Relaxed structures: PbCaTi2O6

Biaxial strain was applied to PbCaTi2O6 in the (0001) plane. Positive strain is tensile. The atoms and the rest of the lattice relaxed, so that the only stress is the imposed one.

PbCaTi2O6 (R3m), -1% biaxial strain in the (0001) plane, relaxed in PBEsol (VASP):
{"group": "R3m", "cell": {"a": 5.442, "c": 13.754}, "sites": [["Ca", "3a", 0, 0, 0.5182], ["O", "9b", 0.1694, 0.3388, 0.8231], ["O", "9b", 0.1703, 0.3405, 0.3221], ["Pb", "3a", 0, 0, 0.0103], ["Ti", "3a", 0, 0, 0.2534], ["Ti", "3a", 0, 0, 0.7536]]}

PbCaTi2O6 (R3m), -2% biaxial strain in the (0001) plane, relaxed in PBEsol (VASP):
{"group": "R3m", "cell": {"a": 5.387, "c": 13.86}, "sites": [["Ca", "3a", 0, 0, 0.5184], ["O", "9b", 0.1696, 0.3391, 0.8233], ["O", "9b", 0.1705, 0.3411, 0.3222], ["Pb", "3a", 0, 0, 0.0101], ["Ti", "3a", 0, 0, 0.253], ["Ti", "3a", 0, 0, 0.7533]]}

PbCaTi2O6 (R3m), -3% biaxial strain in the (0001) plane, relaxed in PBEsol (VASP):
{"group": "R3m", "cell": {"a": 5.332, "c": 13.975}, "sites": [["Ca", "3a", 0, 0, 0.4814], ["O", "9b", 0.006, 0.503, 0.5099], ["O", "9b", 0.0082, 0.5041, 0.0112], ["Pb", "3a", 0, 0, 0.9898], ["Ti", "3a", 0, 0, 0.247], ["Ti", "3a", 0, 0, 0.7474]]}

PbCaTi2O6 (R3m), -3% biaxial strain in the (0001) plane, other dimensions held, relaxed in PBEsol (VASP):
{"group": "R3m", "cell": {"a": 5.332, "c": 13.655}, "sites": [["Ca", "3a", 0, 0, 0.4855], ["O", "9b", 0.0058, 0.5029, 0.5085], ["O", "9b", 0.0078, 0.5039, 0.0096], ["Pb", "3a", 0, 0, 0.9932], ["Ti", "3a", 0, 0, 0.2477], ["Ti", "3a", 0, 0, 0.748]]}
